Relaxed structures: Bi2S2Te

A uniaxial stress strained Bi2S2Te along [100]. Positive strain is tensile. The atoms and the rest of the lattice relaxed, so that the only stress is the imposed one.

Bi2S2Te (started in C2/m), relaxed in rVV10 (our DFT code) (doubtful: it relaxed to a cell whose proportions differ from the given one's by over 8%):
{"group": "R-3m", "cell": {"a": 4.238, "c": 28.675}, "sites": [["Bi", "6c", 0, 0, 0.4099], ["S", "6c", 0, 0, 0.2093], ["Te", "3a", 0, 0, 0]]}

Bi2S2Te (started in C2/m), relaxed in rev-vdW-DF2 (CP2K):
{"group": "R-3m", "cell": {"a": 4.235, "c": 28.319}, "sites": [["Bi", "6c", 0, 0, 0.4104], ["S", "6c", 0, 0, 0.2077], ["Te", "3a", 0, 0, 0]]}

Bi2S2Te (C2/m), -1.5% uniaxial strain along [100], relaxed in r2SCAN+D3(BJ) (our DFT code):
{"group": "C2/m", "cell": {"a": 7.091, "b": 4.179, "c": 9.941, "beta": 103.1}, "sites": [["Bi", "4i", 0.0918, 0.5, 0.7767], ["S", "4i", 0.2126, 0, 0.637], ["Te", "2a", 0, 0, 0]]}

Bi2S2Te (C2/m), -1.5% uniaxial strain along [100], relaxed in rVV10 (our DFT code) (doubtful: it relaxed to a cell whose proportions differ from the given one's by over 8%):
{"group": "C2/m", "cell": {"a": 7.232, "b": 4.261, "c": 9.878, "beta": 103.5}, "sites": [["Bi", "4i", 0.09, 0.5, 0.7708], ["S", "4i", 0.2095, 0, 0.6278], ["Te", "2a", 0, 0, 0]]}

Bi2S2Te (C2/m), -1.5% uniaxial strain along [100], relaxed in HSE06+D3(BJ) (our DFT code):
{"group": "C2/m", "cell": {"a": 6.992, "b": 4.119, "c": 9.654, "beta": 103.3}, "sites": [["Bi", "4i", 0.0908, 0.5, 0.7731], ["S", "4i", 0.2103, 0, 0.6296], ["Te", "2a", 0, 0, 0]]}

Bi2S2Te (C2/m), -1.5% uniaxial strain along [100], relaxed in rev-vdW-DF2 (CP2K):
{"group": "C2/m", "cell": {"a": 7.225, "b": 4.257, "c": 9.77, "beta": 103.65}, "sites": [["Bi", "4i", 0.0894, 0.5, 0.7693], ["S", "4i", 0.2078, 0, 0.6233], ["Te", "2a", 0, 0, 0]]}

Bi2S2Te (C2/m), -0.75% uniaxial strain along [100], relaxed in r2SCAN+D3(BJ) (our DFT code):
{"group": "C2/m", "cell": {"a": 7.145, "b": 4.167, "c": 9.936, "beta": 103.56}, "sites": [["Bi", "4i", 0.0919, 0.5, 0.7765], ["S", "4i", 0.2125, 0, 0.6371], ["Te", "2a", 0, 0, 0]]}

Bi2S2Te (C2/m), -0.75% uniaxial strain along [100], relaxed in rVV10 (our DFT code) (doubtful: it relaxed to a cell whose proportions differ from the given one's by over 8%):
{"group": "C2/m", "cell": {"a": 7.287, "b": 4.249, "c": 9.869, "beta": 103.97}, "sites": [["Bi", "4i", 0.0899, 0.5, 0.7705], ["S", "4i", 0.2091, 0, 0.6277], ["Te", "2a", 0, 0, 0]]}

Bi2S2Te (C2/m), -0.75% uniaxial strain along [100], relaxed in HSE06+D3(BJ) (our DFT code):
{"group": "C2/m", "cell": {"a": 7.045, "b": 4.108, "c": 9.648, "beta": 103.78}, "sites": [["Bi", "4i", 0.0908, 0.5, 0.7728], ["S", "4i", 0.21, 0, 0.6296], ["Te", "2a", 0, 0, 0]]}

Bi2S2Te (C2/m), -0.75% uniaxial strain along [100], relaxed in rev-vdW-DF2 (CP2K):
{"group": "C2/m", "cell": {"a": 7.28, "b": 4.245, "c": 9.758, "beta": 104.07}, "sites": [["Bi", "4i", 0.0896, 0.5, 0.7689], ["S", "4i", 0.208, 0, 0.6231], ["Te", "2a", 0, 0, 0]]}

Bi2S2Te (C2/m), +0.75% uniaxial strain along [100], relaxed in r2SCAN+D3(BJ) (our DFT code):
{"group": "C2/m", "cell": {"a": 7.252, "b": 4.146, "c": 9.915, "beta": 104.39}, "sites": [["Bi", "4i", 0.0923, 0.5, 0.776], ["S", "4i", 0.2124, 0, 0.6371], ["Te", "2a", 0, 0, 0]]}

Bi2S2Te (C2/m), +0.75% uniaxial strain along [100], relaxed in rVV10 (our DFT code) (doubtful: it relaxed to a cell whose proportions differ from the given one's by over 8%):
{"group": "C2/m", "cell": {"a": 7.396, "b": 4.228, "c": 9.849, "beta": 104.77}, "sites": [["Bi", "4i", 0.0902, 0.5, 0.77], ["S", "4i", 0.2093, 0, 0.6277], ["Te", "2a", 0, 0, 0]]}

Bi2S2Te (C2/m), +0.75% uniaxial strain along [100], relaxed in HSE06+D3(BJ) (our DFT code):
{"group": "C2/m", "cell": {"a": 7.151, "b": 4.087, "c": 9.633, "beta": 104.62}, "sites": [["Bi", "4i", 0.0912, 0.5, 0.7724], ["S", "4i", 0.2101, 0, 0.6298], ["Te", "2a", 0, 0, 0]]}

Bi2S2Te (C2/m), +0.75% uniaxial strain along [100], relaxed in rev-vdW-DF2 (CP2K):
{"group": "C2/m", "cell": {"a": 7.39, "b": 4.225, "c": 9.744, "beta": 104.91}, "sites": [["Bi", "4i", 0.0898, 0.5, 0.7685], ["S", "4i", 0.2078, 0, 0.6232], ["Te", "2a", 0, 0, 0]]}

Bi2S2Te (C2/m), +1.5% uniaxial strain along [100], relaxed in r2SCAN+D3(BJ) (our DFT code):
{"group": "C2/m", "cell": {"a": 7.306, "b": 4.137, "c": 9.903, "beta": 104.79}, "sites": [["Bi", "4i", 0.0926, 0.5, 0.7757], ["S", "4i", 0.2124, 0, 0.6371], ["Te", "2a", 0, 0, 0]]}

Bi2S2Te (C2/m), +1.5% uniaxial strain along [100], relaxed in rVV10 (our DFT code) (doubtful: it relaxed to a cell whose proportions differ from the given one's by over 8%):
{"group": "C2/m", "cell": {"a": 7.451, "b": 4.219, "c": 9.836, "beta": 105.16}, "sites": [["Bi", "4i", 0.0904, 0.5, 0.7698], ["S", "4i", 0.2093, 0, 0.6277], ["Te", "2a", 0, 0, 0]]}

Bi2S2Te (C2/m), +1.5% uniaxial strain along [100], relaxed in HSE06+D3(BJ) (our DFT code):
{"group": "C2/m", "cell": {"a": 7.205, "b": 4.078, "c": 9.623, "beta": 105.02}, "sites": [["Bi", "4i", 0.0915, 0.5, 0.7722], ["S", "4i", 0.2102, 0, 0.6298], ["Te", "2a", 0, 0, 0]]}

Bi2S2Te (C2/m), +1.5% uniaxial strain along [100], relaxed in rev-vdW-DF2 (CP2K):
{"group": "C2/m", "cell": {"a": 7.445, "b": 4.215, "c": 9.731, "beta": 105.3}, "sites": [["Bi", "4i", 0.0899, 0.5, 0.7682], ["S", "4i", 0.2079, 0, 0.6232], ["Te", "2a", 0, 0, 0]]}

Bi2S2Te (C2/m), +1.5% uniaxial strain along [100], other dimensions held, relaxed in r2SCAN+D3(BJ) (our DFT code):
{"group": "C2/m", "cell": {"a": 7.307, "b": 4.156, "c": 9.934, "beta": 104.16}, "sites": [["Bi", "4i", 0.0946, 0.5, 0.7769], ["S", "4i", 0.216, 0, 0.6394], ["Te", "2a", 0, 0, 0]]}

Bi2S2Te (C2/m), +1.5% uniaxial strain along [100], other dimensions held, relaxed in rVV10 (our DFT code) (doubtful: it relaxed to a cell whose proportions differ from the given one's by over 8%):
{"group": "C2/m", "cell": {"a": 7.452, "b": 4.235, "c": 9.878, "beta": 104.6}, "sites": [["Bi", "4i", 0.092, 0.5, 0.7708], ["S", "4i", 0.2121, 0, 0.6299], ["Te", "2a", 0, 0, 0]]}

Bi2S2Te (C2/m), +1.5% uniaxial strain along [100], other dimensions held, relaxed in HSE06+D3(BJ) (our DFT code):
{"group": "C2/m", "cell": {"a": 7.205, "b": 4.099, "c": 9.647, "beta": 104.41}, "sites": [["Bi", "4i", 0.0932, 0.5, 0.7732], ["S", "4i", 0.2132, 0, 0.6319], ["Te", "2a", 0, 0, 0]]}

Bi2S2Te (C2/m), +1.5% uniaxial strain along [100], other dimensions held, relaxed in rev-vdW-DF2 (CP2K):
{"group": "C2/m", "cell": {"a": 7.445, "b": 4.235, "c": 9.764, "beta": 104.73}, "sites": [["Bi", "4i", 0.0913, 0.5, 0.7692], ["S", "4i", 0.2104, 0, 0.6252], ["Te", "2a", 0, 0, 0]]}
